Relaxed structures from a DFT study of In on C's site in SiC (F-43m)

They can include metastable forms and reference structures, such as a clean host or a free molecule. Learned potentials proposed many of the starting structures, and made any amorphous part.

A periodic cell (C35InSi36, charge +5), relaxed in r2SCAN:
72
Lattice="0 -4.3567 8.7134 8.7134 0 4.3567 -4.3567 8.7134 0" pbc="T T T"
C -1.106 3.304 1.058
Si -2.231 4.41 2.185
Si 0.028 6.508 2.177
Si -0.262 2.45 2.425
Si 2.455 -0.266 2.482
C 1.062 -1.095 3.284
C -1.115 1.1 3.278
C 3.289 1.129 3.278
C 1.101 3.307 3.269
C -1.097 5.462 3.26
C 3.258 5.454 3.251
C 1.083 7.638 3.252
Si 6.497 2.205 4.346
Si 4.347 4.363 4.343
Si 2.121 6.484 4.326
Si -0.01 0.027 4.374
Si 4.404 0.018 4.381
Si 2.175 2.21 4.37
Si -0.028 4.394 4.381
Si -2.177 6.511 4.389
C 3.268 -1.066 5.43
C 1.065 1.134 5.422
C 5.448 1.123 5.443
C -1.103 3.293 5.447
C 3.262 3.289 5.432
C 1.091 5.442 5.438
C -3.287 5.455 5.437
C 5.427 5.465 5.426
C 3.221 7.607 5.448
Si -0.009 -2.158 6.481
Si 4.418 -2.131 6.472
Si 6.511 0.036 6.518
Si 2.194 0.098 6.457
Si -0.014 2.21 6.536
Si 4.352 2.217 6.519
Si -2.201 4.381 6.492
Si 2.186 4.363 6.534
Si 4.347 6.521 6.522
C 5.449 -1.061 7.609
C 1.065 -1.04 7.584
C -1.099 1.113 7.613
C 3.267 1.117 7.606
C -3.271 3.276 7.604
C 1.079 3.291 7.61
C 5.434 3.29 7.616
C -1.089 5.464 7.601
C 3.259 5.467 7.611
Si 2.572 -1.725 8.315
Si 6.545 -2.152 8.694
Si -0.009 0.058 8.701
Si 4.414 0.087 8.677
Si -2.193 2.16 8.706
Si 2.167 2.204 8.686
Si 6.495 2.23 8.739
Si 0.029 4.38 8.697
Si 4.336 4.377 8.692
In 1.178 -3.268 9.553
C 5.435 -3.232 9.771
C 7.616 -1.064 9.791
C 3.3 -1.029 9.808
C 1.089 1.107 9.778
C 5.457 1.114 9.811
C -1.088 3.278 9.774
C 3.256 3.282 9.781
Si 4.315 2.145 10.824
Si 2.121 4.358 10.812
Si 4.388 -2.155 10.877
Si 2.165 0.043 10.869
Si 6.54 0.013 10.894
C 7.59 -3.23 11.942
C 5.441 -1.068 11.968
Si 3.964 4.017 12.715

A periodic cell (C35InSi36, charge +4, atomic moments summing to 0.5 μB), relaxed in r2SCAN:
72
Lattice="0 -4.3567 8.7134 8.7134 0 4.3567 -4.3567 8.7134 0" pbc="T T T"
C -1.148 3.333 1.067
In 1.011 1.36 1.291
Si -2.264 4.438 2.191
Si 0.039 6.506 2.182
Si 2.464 -0.293 2.444
Si -0.494 2.618 2.626
C 1.061 -1.086 3.288
C -1.181 1.084 3.347
C 3.269 1.118 3.273
C 1.102 3.306 3.286
C -1.102 5.467 3.27
C 3.251 5.454 3.266
C 1.084 7.638 3.262
Si 2.149 6.519 4.336
Si -0.021 0.025 4.396
Si 4.395 0.005 4.393
Si 2.17 2.201 4.391
Si 6.493 2.203 4.358
Si -0.024 4.416 4.414
Si 4.337 4.365 4.352
Si -2.178 6.519 4.408
C 3.268 -1.068 5.445
C 1.067 1.124 5.439
C 3.26 3.285 5.443
C 1.115 5.465 5.442
C 5.406 5.485 5.431
C 5.438 1.122 5.456
C -1.105 3.284 5.458
C -3.286 5.457 5.455
C 3.237 7.639 5.46
Si -0.01 -2.156 6.512
Si 4.409 -2.146 6.497
Si 6.497 0.028 6.542
Si 2.187 0.07 6.495
Si -0.013 2.204 6.549
Si 4.341 2.21 6.537
Si -2.19 4.38 6.521
Si 2.184 4.367 6.543
Si 4.332 6.537 6.535
C 5.441 -1.068 7.624
C 1.071 -1.043 7.59
C -1.101 1.106 7.623
C 3.262 1.113 7.62
C -3.267 3.27 7.607
C 1.086 3.282 7.62
C 5.423 3.292 7.633
C -1.032 5.446 7.561
C 3.256 5.47 7.625
Si 2.469 -1.915 8.4
Si 6.535 -2.153 8.709
Si -0.008 0.047 8.707
Si 4.381 0.055 8.691
Si -2.194 2.171 8.709
Si 2.174 2.2 8.702
Si 0.028 4.375 8.701
Si 4.33 4.382 8.716
Si 6.449 2.211 8.791
C 5.438 -3.243 9.79
C 3.285 -1.055 9.812
C 7.609 -1.071 9.809
C 1.093 1.093 9.791
C 5.412 1.097 9.844
C -1.064 3.251 9.777
C 3.253 3.284 9.801
Si 4.383 -2.161 10.882
Si 2.172 0.037 10.88
Si 6.526 0.011 10.906
Si 4.313 2.164 10.867
Si 2.141 4.364 10.852
C 7.598 -3.229 11.969
C 5.43 -1.074 11.982
Si 4.116 4.139 12.83

A periodic cell (C71InSi72, charge -1), relaxed in r2SCAN:
144
Lattice="-8.7134 -6.535 6.535 -8.7134 -6.535 -6.535 8.7134 -6.535 6.535" pbc="T T T"
Si -6.314 -6.761 -4.14
C -7.627 -7.713 -3.182
C -5.36 -5.447 -3.182
Si -8.716 -10.899 -2.166
Si -10.881 -8.713 -2.18
Si -8.714 -6.54 -2.171
Si -6.534 -8.762 -2.131
Si -4.313 -6.543 -2.132
C -9.812 -11.982 -1.083
C -5.434 -11.984 -1.081
C -11.971 -9.795 -1.098
C -7.623 -9.839 -1.054
C -3.268 -9.802 -1.09
C -9.799 -7.629 -1.082
C -5.441 -7.636 -1.076
C -3.241 -5.45 -1.057
Si -8.718 -13.058 0.015
Si -10.9 -10.892 -0.001
Si -6.528 -10.907 0.016
Si -2.18 -10.89 -0.001
Si -8.715 -8.727 0.007
Si -4.352 -8.714 0.008
Si -6.54 -6.544 0.001
Si -2.164 -6.533 0.015
Si -4.371 -4.373 0.005
Si -2.22 -2.23 -0.004
C -9.811 -14.156 1.089
C -5.435 -14.156 1.09
C -11.988 -11.984 1.089
C -7.623 -11.983 1.09
C -3.258 -11.983 1.091
In 1.089 -11.986 1.091
C -9.811 -9.81 1.09
C -5.434 -9.81 1.091
C -1.175 -9.713 1.086
C -7.623 -7.637 1.09
C -3.293 -7.593 1.093
C 1.091 -7.629 1.09
C -5.469 -5.448 1.09
C -1.064 -5.449 1.091
C -3.293 -3.303 1.088
C 1.09 -3.269 1.091
C -1.175 -1.182 1.095
Si -8.717 -15.24 2.174
Si -10.9 -13.075 2.181
Si -6.529 -13.058 2.166
Si -2.18 -13.076 2.183
Si -13.066 -10.89 2.182
Si -8.717 -10.907 2.166
Si -4.346 -10.892 2.183
Si -10.894 -8.714 2.174
Si -6.53 -8.726 2.174
Si -2.221 -8.667 2.185
Si 2.183 -8.708 2.182
Si -8.706 -6.545 2.18
Si -4.371 -6.523 2.176
Si 0.008 -6.538 2.187
Si -2.164 -4.364 2.165
Si 2.174 -4.359 2.187
Si -0.002 -2.189 2.182
Si -0.22 -10.669 2.395
C -7.623 -14.128 3.234
C -7.623 -9.838 3.235
C -3.241 -5.447 3.238
C -11.97 -14.172 3.278
C -3.267 -14.164 3.272
C -9.812 -11.983 3.262
C -5.434 -11.983 3.263
C -11.979 -9.802 3.271
C -3.275 -9.795 3.279
C -9.804 -7.637 3.257
C -5.447 -7.629 3.263
C -1.091 -7.614 3.279
C 3.267 -7.619 3.272
C 1.091 -5.449 3.28
C -1.087 -3.277 3.272
C 3.272 -3.284 3.279
C -1.171 -11.986 3.354
C 1.095 -9.72 3.352
Si -6.535 -15.204 4.312
Si -8.716 -13.067 4.346
Si -6.53 -10.9 4.347
Si -8.711 -8.762 4.313
Si -4.314 -4.354 4.313
Si -10.881 -15.255 4.361
Si -4.35 -13.066 4.359
Si -10.895 -10.9 4.359
Si -2.217 -10.889 4.403
Si 2.181 -10.892 4.363
Si -4.365 -8.713 4.362
Si 0.003 -8.671 4.403
Si 4.349 -8.719 4.354
Si -6.533 -6.54 4.353
Si -2.182 -6.532 4.357
Si 2.184 -6.532 4.37
Si 4.363 -4.365 4.357
C -7.627 -16.255 5.361
C -9.8 -14.154 5.444
C -5.441 -14.148 5.437
C -7.623 -11.983 5.436
C 1.091 -11.983 5.444
C -9.805 -9.819 5.437
C -5.447 -9.812 5.444
C -7.619 -7.712 5.364
C -3.266 -7.629 5.444
C 5.438 -7.638 5.438
C -5.362 -5.451 5.362
C -3.29 -11.982 5.478
C -1.091 -9.795 5.459
C 3.266 -9.802 5.453
C 1.09 -7.593 5.481
Si -6.313 -17.204 6.32
Si -8.932 -6.76 6.322
Si -8.715 -15.243 6.532
Si -4.311 -15.202 6.531
Si -6.54 -13.073 6.528
Si -2.161 -13.058 6.54
Si -8.707 -10.894 6.529
Si -4.369 -10.899 6.55
Si 0.007 -10.886 6.535
Si -6.532 -8.725 6.534
Si -2.182 -8.717 6.541
Si 2.183 -8.706 6.542
Si -4.354 -6.541 6.533
Si 4.368 -6.54 6.534
C -5.357 -16.249 7.629
C -3.239 -14.129 7.624
C -5.469 -11.983 7.625
C -1.063 -11.984 7.625
C -3.239 -9.838 7.627
C 1.09 -9.794 7.626
C -5.358 -7.718 7.621
Si -4.369 -13.068 8.7
Si -2.162 -10.909 8.71
Si 2.173 -10.886 8.715
Si -4.312 -8.765 8.72
Si 4.363 -8.717 8.708
C -3.291 -11.985 9.772
C 1.09 -11.983 9.807
C -1.086 -9.803 9.797
C 3.272 -9.795 9.792
Si -2.218 -13.078 10.848
Si -0.001 -10.892 10.888
C -1.173 -11.981 11.898

A periodic cell (C71InSi72, charge +1, atomic moments summing to 1.2 μB), relaxed in r2SCAN:
144
Lattice="-8.7134 -6.535 6.535 -8.7134 -6.535 -6.535 8.7134 -6.535 6.535" pbc="T T T"
Si -6.3 -6.785 -4.101
C -7.635 -7.688 -3.199
C -5.391 -5.439 -3.208
Si -10.882 -8.711 -2.18
Si -6.532 -8.764 -2.124
Si -4.312 -6.546 -2.129
C -9.809 -11.981 -1.085
C -11.97 -9.797 -1.1
C -7.628 -9.831 -1.061
C -3.264 -9.804 -1.09
C -9.803 -7.631 -1.076
C -5.443 -7.633 -1.078
C -3.247 -5.445 -1.067
Si -8.717 -13.057 0.014
Si -10.892 -10.89 -0.004
Si -6.53 -10.906 0.012
Si -2.192 -10.89 0.007
Si -8.717 -8.725 0.01
Si -4.351 -8.718 0.007
Si -6.537 -6.541 0.006
Si -2.163 -6.536 0.009
Si -4.364 -4.366 0.005
Si -2.216 -2.224 -0.011
C -9.81 -14.155 1.09
C -5.436 -14.155 1.089
C -11.982 -11.983 1.088
C -7.623 -11.98 1.09
C -3.263 -11.983 1.092
In 1.089 -11.93 1.093
C -9.809 -9.81 1.092
C -5.436 -9.81 1.088
C -1.148 -9.746 1.093
C -7.623 -7.635 1.089
C -3.282 -7.605 1.087
C 1.091 -7.63 1.09
C -5.456 -5.446 1.089
C -1.066 -5.45 1.083
C -3.277 -3.289 1.089
C 1.09 -3.271 1.09
C -1.137 -1.141 1.095
Si -8.715 -15.239 2.172
Si -10.892 -13.072 2.181
Si -6.529 -13.057 2.165
Si -2.196 -13.068 2.192
Si -13.053 -10.891 2.173
Si -8.716 -10.905 2.168
Si -4.353 -10.89 2.184
Si -10.895 -8.718 2.173
Si -6.528 -8.724 2.169
Si -2.218 -8.672 2.191
Si 2.176 -8.705 2.18
Si -8.708 -6.543 2.174
Si -4.361 -6.527 2.17
Si 0.006 -6.537 2.185
Si -2.155 -4.363 2.161
Si 2.172 -4.365 2.189
Si 0.002 -2.201 2.181
Si -0.26 -10.68 2.466
C -7.624 -14.131 3.237
C -7.617 -9.831 3.24
C -3.23 -5.45 3.228
C -11.974 -14.166 3.277
C -3.267 -14.164 3.271
C -9.808 -11.983 3.266
C -5.437 -11.982 3.265
C -11.982 -9.805 3.27
C -3.276 -9.797 3.281
C 1.093 -9.734 3.349
C -9.803 -7.633 3.259
C -5.442 -7.632 3.256
C -1.089 -7.619 3.277
C 3.265 -7.626 3.27
C 1.088 -5.449 3.279
C -1.085 -3.272 3.268
C 3.268 -3.277 3.277
C -1.191 -11.994 3.378
Si -6.528 -15.2 4.303
Si -8.713 -13.068 4.348
Si -6.529 -10.9 4.349
Si -8.713 -8.765 4.304
Si -6.521 -6.537 4.326
Si -4.293 -4.351 4.29
Si -10.881 -15.255 4.361
Si -4.355 -13.066 4.359
Si -0.012 -13.071 4.389
Si -10.892 -10.898 4.355
Si -2.239 -10.886 4.426
Si 2.174 -10.887 4.383
Si -4.364 -8.711 4.361
Si -0.004 -8.666 4.412
Si 4.349 -8.72 4.354
Si -2.176 -6.531 4.355
Si 2.181 -6.533 4.367
Si -0.003 -4.365 4.366
Si 4.36 -4.364 4.361
C -5.342 -5.46 5.337
C -7.625 -16.272 5.366
C -9.797 -14.161 5.444
C -5.443 -14.153 5.438
C -7.621 -11.984 5.437
C -9.8 -9.811 5.438
C -5.448 -9.807 5.447
C -7.611 -7.689 5.378
C -3.265 -7.628 5.444
C 5.443 -7.632 5.438
C 3.276 -5.448 5.45
C -3.302 -11.985 5.487
C 1.088 -11.982 5.452
C -1.096 -9.796 5.463
C 3.269 -9.802 5.454
C 1.091 -7.596 5.479
Si -6.272 -17.217 6.249
Si -8.943 -6.785 6.28
Si -8.708 -15.24 6.535
Si -4.314 -15.208 6.524
Si -6.538 -13.072 6.53
Si -2.172 -13.062 6.545
Si -8.705 -10.899 6.526
Si 0.002 -10.885 6.542
Si -6.535 -8.737 6.534
Si -2.181 -8.711 6.543
Si 2.182 -8.705 6.543
Si -4.336 -6.534 6.524
Si 4.361 -6.538 6.534
Si -4.376 -10.898 6.554
C -5.385 -16.283 7.621
C -3.251 -14.14 7.629
C -5.466 -11.984 7.631
C -1.075 -11.982 7.626
C -3.254 -9.823 7.625
C 1.09 -9.795 7.625
C -5.395 -7.678 7.619
Si -4.37 -13.071 8.706
Si -2.168 -10.901 8.709
Si 2.179 -10.885 8.707
Si -4.315 -8.759 8.726
Si 4.363 -8.711 8.706
C -3.285 -11.98 9.78
C 1.093 -11.983 9.798
C -1.088 -9.802 9.795
C 3.277 -9.796 9.787
Si -2.22 -13.081 10.843
Si 0.006 -10.887 10.866
C -1.14 -11.974 11.923

A periodic cell (C71InSi72, charge +3, atomic moments summing to 1.2 μB), relaxed in r2SCAN:
144
Lattice="-8.7134 -6.535 6.535 -8.7134 -6.535 -6.535 8.7134 -6.535 6.535" pbc="T T T"
C -9.814 -7.641 -5.426
Si -6.26 -6.864 -4.078
C -7.634 -7.698 -3.195
C -5.409 -5.447 -3.227
Si -10.88 -8.71 -2.182
Si -6.525 -8.78 -2.112
Si -4.308 -6.558 -2.127
Si -8.715 -6.54 -2.141
C -9.807 -11.982 -1.085
C -11.971 -9.799 -1.096
C -7.629 -9.834 -1.059
C -3.266 -9.805 -1.089
C -9.802 -7.631 -1.081
C -5.443 -7.634 -1.078
C -3.252 -5.441 -1.072
Si -8.717 -13.06 0.012
Si -10.885 -10.891 -0.001
Si -6.531 -10.908 0.015
Si -2.211 -10.885 0.01
Si -8.713 -8.724 0.01
Si -4.355 -8.72 0.01
Si -0.002 -8.681 -0.002
Si -6.535 -6.542 0.01
Si -2.169 -6.533 0.007
Si -4.363 -4.362 0.002
Si -2.218 -2.226 -0.019
C -9.807 -14.158 1.09
C -11.978 -11.985 1.089
C -7.624 -11.982 1.092
C -3.27 -11.982 1.092
C -9.805 -9.808 1.093
C -5.44 -9.81 1.091
C -1.158 -9.736 1.081
C -7.621 -7.633 1.09
C -3.288 -7.6 1.084
C 1.088 -7.622 1.089
C -5.453 -5.441 1.089
C -1.075 -5.448 1.085
C -3.271 -3.279 1.095
C 1.093 -3.278 1.093
In 1.161 -11.912 1.166
Si -10.885 -13.075 2.183
Si -6.532 -13.059 2.166
Si -2.211 -13.062 2.189
Si -13.043 -10.902 2.174
Si -8.715 -10.902 2.172
Si -4.362 -10.89 2.185
Si -10.893 -8.724 2.174
Si -6.528 -8.72 2.171
Si -2.238 -8.653 2.195
Si 2.171 -8.688 2.176
Si -8.706 -6.544 2.17
Si -4.366 -6.524 2.172
Si 0.002 -6.53 2.185
Si -2.16 -4.363 2.168
Si 2.178 -4.371 2.191
Si 0.013 -2.218 2.19
Si -0.322 -10.617 2.458
C -7.63 -14.133 3.239
C -3.243 -5.452 3.24
C -11.97 -14.17 3.276
C -3.266 -14.163 3.269
C -9.805 -11.981 3.267
C -5.441 -11.984 3.265
C -1.158 -11.993 3.34
C -11.984 -9.807 3.268
C -7.612 -9.82 3.254
C -3.276 -9.797 3.279
C 1.093 -9.766 3.309
C -9.799 -7.632 3.265
C -5.444 -7.628 3.262
C -1.092 -7.618 3.274
C 3.264 -7.628 3.269
C 1.088 -5.45 3.276
C -1.087 -3.274 3.269
C 3.273 -3.282 3.278
Si -6.526 -15.186 4.292
Si -8.713 -13.064 4.35
Si -8.721 -8.766 4.307
Si -6.525 -6.531 4.317
Si -4.294 -4.343 4.294
Si -10.88 -15.257 4.363
Si -4.356 -13.065 4.354
Si -10.892 -10.9 4.351
Si -6.528 -10.902 4.354
Si -2.238 -10.88 4.423
Si 2.173 -10.898 4.388
Si -4.366 -8.71 4.364
Si -0.015 -8.665 4.411
Si 4.346 -8.723 4.351
Si -2.177 -6.53 4.362
Si 2.179 -6.533 4.364
Si -0.001 -4.367 4.367
Si 4.359 -4.367 4.367
C -7.636 -16.272 5.374
C -9.802 -14.155 5.443
C -5.444 -14.155 5.439
C -7.621 -11.984 5.44
C -9.799 -9.808 5.443
C -5.445 -9.81 5.447
C 3.265 -9.804 5.448
C -7.6 -7.649 5.423
C -3.266 -7.628 5.445
C 5.444 -7.631 5.442
C -5.378 -5.46 5.373
C -3.29 -11.991 5.475
C 1.089 -11.985 5.453
C -1.093 -9.8 5.458
C 1.093 -7.607 5.467
C 3.272 -5.452 5.45
Si -6.263 -17.156 6.202
Si -8.976 -6.807 6.259
Si -4.311 -15.205 6.515
Si -6.536 -13.066 6.531
Si -2.171 -13.069 6.542
Si -8.705 -10.904 6.531
Si 0.001 -10.89 6.544
Si -6.524 -8.754 6.545
Si -2.178 -8.711 6.544
Si 2.179 -8.71 6.542
Si -4.324 -6.54 6.535
Si 4.352 -6.539 6.535
Si -4.367 -10.9 6.55
C -5.418 -16.312 7.627
C -3.257 -14.15 7.634
C -5.455 -11.985 7.631
C -1.077 -11.99 7.626
C -3.244 -9.832 7.622
C 1.087 -9.797 7.624
C -5.377 -7.699 7.616
C 3.273 -7.623 7.623
Si -4.366 -13.072 8.711
Si -2.162 -10.906 8.709
Si 2.178 -10.883 8.702
Si -4.295 -8.779 8.731
Si -0.003 -8.707 8.706
Si 4.36 -8.707 8.707
C -3.274 -11.98 9.793
C 1.093 -11.982 9.795
C -1.088 -9.805 9.798
C 3.274 -9.796 9.792
Si -2.221 -13.091 10.845
Si 0.009 -10.885 10.852
C -1.107 -11.964 11.96

A periodic cell (C71InSi72, atomic moments summing to 0.6 μB), relaxed in r2SCAN:
144
Lattice="-8.7134 -6.535 6.535 -8.7134 -6.535 -6.535 8.7134 -6.535 6.535" pbc="T T T"
Si -6.29 -6.78 -4.12
C -7.622 -7.714 -3.176
C -5.356 -5.448 -3.174
Si -8.712 -10.898 -2.166
Si -10.879 -8.712 -2.181
Si -8.714 -6.546 -2.162
Si -6.528 -8.768 -2.123
Si -4.305 -6.546 -2.124
C -9.809 -11.98 -1.084
C -11.97 -9.8 -1.1
C -7.622 -9.839 -1.052
C -3.268 -9.803 -1.092
C -9.801 -7.633 -1.077
C -5.438 -7.636 -1.073
C -3.233 -5.448 -1.055
Si -8.718 -13.059 0.013
Si -10.896 -10.894 0
Si -6.529 -10.909 0.016
Si -2.193 -10.885 0.001
Si -8.711 -8.727 0.01
Si -4.352 -8.716 0.008
Si -0.003 -8.708 0
Si -6.534 -6.545 0.004
Si -2.159 -6.535 0.016
Si -4.36 -4.367 0.002
Si -2.21 -2.215 -0.008
C -9.81 -14.155 1.09
C -11.984 -11.986 1.091
C -7.622 -11.984 1.092
C -3.261 -11.985 1.09
In 1.121 -11.968 1.139
C -9.807 -9.812 1.09
C -5.433 -9.814 1.092
C -1.181 -9.717 1.087
C -7.619 -7.636 1.092
C -3.293 -7.594 1.09
C 1.087 -7.63 1.091
C -5.459 -5.442 1.087
C -1.063 -5.446 1.087
C -3.279 -3.284 1.088
C 1.097 -3.272 1.091
C -1.129 -1.135 1.095
Si -10.895 -13.075 2.184
Si -6.53 -13.059 2.166
Si -2.19 -13.069 2.191
Si -13.061 -10.901 2.185
Si -8.714 -10.905 2.169
Si -4.349 -10.893 2.184
Si -10.891 -8.721 2.176
Si -6.527 -8.727 2.171
Si -2.228 -8.664 2.186
Si 2.17 -8.714 2.18
Si -8.706 -6.547 2.175
Si -4.365 -6.52 2.17
Si 0.004 -6.535 2.186
Si -2.156 -4.359 2.161
Si 2.178 -4.364 2.191
Si 0.016 -2.193 2.188
Si -0.269 -10.678 2.41
C -7.626 -14.131 3.233
C -7.614 -9.833 3.243
C -3.232 -5.446 3.23
C -11.965 -14.172 3.281
C -3.268 -14.165 3.272
C -9.805 -11.984 3.265
C -5.435 -11.986 3.264
C -11.978 -9.805 3.271
C -3.278 -9.796 3.281
C 1.086 -9.741 3.341
C -9.802 -7.634 3.261
C -5.442 -7.63 3.256
C -1.092 -7.615 3.275
C 3.261 -7.628 3.269
C 1.088 -5.448 3.277
C -1.083 -3.273 3.268
C 3.275 -3.285 3.279
C -1.187 -11.992 3.371
Si -6.534 -15.202 4.303
Si -8.712 -13.068 4.349
Si -8.708 -8.761 4.311
Si -6.523 -6.537 4.331
Si -4.301 -4.352 4.296
Si -10.88 -15.256 4.361
Si -4.354 -13.069 4.362
Si -10.89 -10.901 4.358
Si -6.527 -10.903 4.351
Si -2.234 -10.89 4.418
Si 2.18 -10.898 4.371
Si -4.365 -8.711 4.362
Si -0.005 -8.672 4.403
Si 4.347 -8.723 4.351
Si -2.178 -6.53 4.356
Si 2.178 -6.534 4.365
Si 4.36 -4.367 4.359
C -5.35 -5.46 5.344
C -7.629 -16.262 5.357
C -9.797 -14.158 5.444
C -5.446 -14.157 5.439
C -7.619 -11.985 5.439
C 1.09 -11.988 5.45
C -9.798 -9.81 5.441
C -5.446 -9.811 5.446
C -7.611 -7.682 5.383
C -3.262 -7.63 5.442
C 5.439 -7.633 5.437
C 3.274 -5.452 5.45
C -3.301 -11.987 5.487
C -1.094 -9.799 5.46
C 3.266 -9.801 5.454
C 1.089 -7.597 5.475
Si -6.313 -17.23 6.257
Si -8.936 -6.738 6.286
Si -4.321 -15.218 6.527
Si -6.539 -13.075 6.532
Si -2.171 -13.068 6.543
Si -8.701 -10.896 6.529
Si 0.002 -10.891 6.537
Si -6.522 -8.729 6.542
Si -2.18 -8.717 6.544
Si 2.179 -8.706 6.54
Si -4.342 -6.547 6.533
Si 4.361 -6.537 6.533
Si -4.372 -10.899 6.558
C -5.395 -16.294 7.623
C -3.251 -14.148 7.628
C -5.467 -11.988 7.63
C -1.07 -11.992 7.625
C -3.237 -9.84 7.628
C 1.087 -9.797 7.621
C -5.351 -7.721 7.624
C 3.276 -7.62 7.622
Si -4.371 -13.076 8.703
Si -2.163 -10.912 8.708
Si 2.177 -10.883 8.703
Si -4.303 -8.769 8.724
Si -0.002 -8.706 8.703
Si 4.362 -8.709 8.707
C -3.29 -11.987 9.776
C 1.094 -11.981 9.796
C -1.087 -9.803 9.792
C 3.273 -9.795 9.785
Si -2.223 -13.079 10.843
Si 0.002 -10.886 10.867
C -1.159 -11.971 11.903

A periodic cell (C71InSi72, charge +2, atomic moments summing to 1.8 μB), relaxed in r2SCAN:
144
Lattice="-8.7134 -6.535 6.535 -8.7134 -6.535 -6.535 8.7134 -6.535 6.535" pbc="T T T"
Si -6.266 -6.806 -4.087
C -7.632 -7.685 -3.207
C -5.386 -5.44 -3.206
Si -10.881 -8.71 -2.182
Si -6.528 -8.769 -2.123
Si -8.712 -6.537 -2.149
Si -4.305 -6.55 -2.124
C -9.808 -11.982 -1.085
C -5.44 -11.983 -1.084
C -11.972 -9.796 -1.096
C -7.628 -9.829 -1.063
C -3.267 -9.803 -1.09
C -9.8 -7.628 -1.083
C -5.443 -7.632 -1.079
C -3.247 -5.443 -1.066
Si -8.716 -13.059 0.012
Si -10.889 -10.89 -0.002
Si -6.531 -10.905 0.013
Si -2.203 -10.893 0.001
Si -8.715 -8.723 0.009
Si -4.355 -8.719 0.008
Si 0.001 -8.686 0
Si -6.537 -6.543 0.008
Si -2.166 -6.532 0.01
Si -4.368 -4.368 0.005
Si -2.227 -2.233 -0.012
C -9.807 -14.157 1.089
C -5.44 -14.157 1.09
C -11.979 -11.983 1.09
C -7.623 -11.982 1.09
C -3.267 -11.982 1.09
In 1.09 -11.981 1.091
C -9.807 -9.808 1.09
C -5.439 -9.808 1.091
C -1.147 -9.743 1.083
C -7.623 -7.634 1.09
C -3.286 -7.602 1.086
C 1.09 -7.621 1.09
C -5.459 -5.447 1.09
C -1.075 -5.447 1.09
C -3.286 -3.292 1.093
C 1.09 -3.274 1.09
C -1.147 -1.151 1.098
Si -10.888 -13.075 2.182
Si -6.531 -13.059 2.168
Si -2.203 -13.072 2.18
Si -13.043 -10.893 2.179
Si -8.716 -10.905 2.167
Si -4.358 -10.89 2.183
Si -10.892 -8.719 2.173
Si -6.532 -8.723 2.172
Si -2.229 -8.662 2.192
Si 2.179 -8.686 2.18
Si -8.709 -6.544 2.173
Si -4.368 -6.526 2.175
Si 0.004 -6.53 2.186
Si -2.166 -4.362 2.169
Si 2.176 -4.365 2.186
Si 0.001 -2.208 2.18
Si -0.267 -10.624 2.447
C -7.629 -14.136 3.243
C -7.618 -9.829 3.243
C -3.248 -5.451 3.246
C -11.972 -14.168 3.276
C -3.266 -14.162 3.27
C -9.807 -11.982 3.265
C -5.439 -11.983 3.265
C -1.146 -11.989 3.329
C -11.98 -9.803 3.27
C -3.274 -9.796 3.277
C 1.098 -9.745 3.327
C -9.804 -7.633 3.26
C -5.446 -7.627 3.264
C -1.091 -7.617 3.276
C 3.267 -7.621 3.27
C 1.089 -5.447 3.277
C -1.088 -3.273 3.27
C 3.271 -3.278 3.276
Si -6.528 -15.196 4.304
Si -8.715 -13.064 4.349
Si -6.532 -10.901 4.35
Si -8.718 -8.769 4.304
Si -6.535 -6.537 4.328
Si -4.306 -4.345 4.305
Si -10.881 -15.255 4.362
Si -4.354 -13.065 4.354
Si -10.892 -10.899 4.354
Si -2.228 -10.88 4.411
Si 2.179 -10.892 4.386
Si -4.366 -8.71 4.363
Si -0.005 -8.661 4.411
Si 4.348 -8.72 4.352
Si -2.179 -6.53 4.361
Si 2.181 -6.529 4.365
Si -0.002 -4.364 4.365
Si 4.359 -4.365 4.362
C -7.632 -16.28 5.387
C -9.8 -14.156 5.445
C -5.442 -14.152 5.44
C -7.623 -11.983 5.439
C -9.804 -9.813 5.44
C -5.446 -9.809 5.445
C -7.615 -7.684 5.388
C -3.267 -7.627 5.445
C 5.439 -7.634 5.439
C -5.387 -5.455 5.386
C -3.285 -11.986 5.47
C 1.09 -11.982 5.451
C -1.091 -9.797 5.456
C 3.267 -9.802 5.451
C 1.094 -7.6 5.472
Si -6.267 -17.16 6.268
Si -8.979 -6.804 6.269
Si -4.305 -15.197 6.523
Si -6.538 -13.065 6.529
Si -2.166 -13.062 6.541
Si -8.709 -10.9 6.529
Si -4.367 -10.898 6.546
Si 0.004 -10.887 6.542
Si -6.535 -8.744 6.535
Si -2.179 -8.711 6.542
Si 2.181 -8.707 6.543
Si -4.331 -6.537 6.535
Si 4.355 -6.539 6.533
C -5.386 -16.278 7.632
C -3.247 -14.138 7.629
C -5.459 -11.983 7.625
C -1.074 -11.983 7.625
C -3.248 -9.827 7.621
C 1.089 -9.796 7.625
C -5.386 -7.687 7.618
Si -4.368 -13.067 8.704
Si -2.166 -10.904 8.71
Si 2.175 -10.886 8.707
Si -4.305 -8.768 8.728
Si -0.003 -8.707 8.707
Si 4.359 -8.711 8.708
C -3.286 -11.979 9.781
C 1.09 -11.982 9.799
C -1.087 -9.803 9.798
C 3.27 -9.797 9.794
Si -2.227 -13.085 10.84
Si 0.001 -10.893 10.864
C -1.147 -11.975 11.922
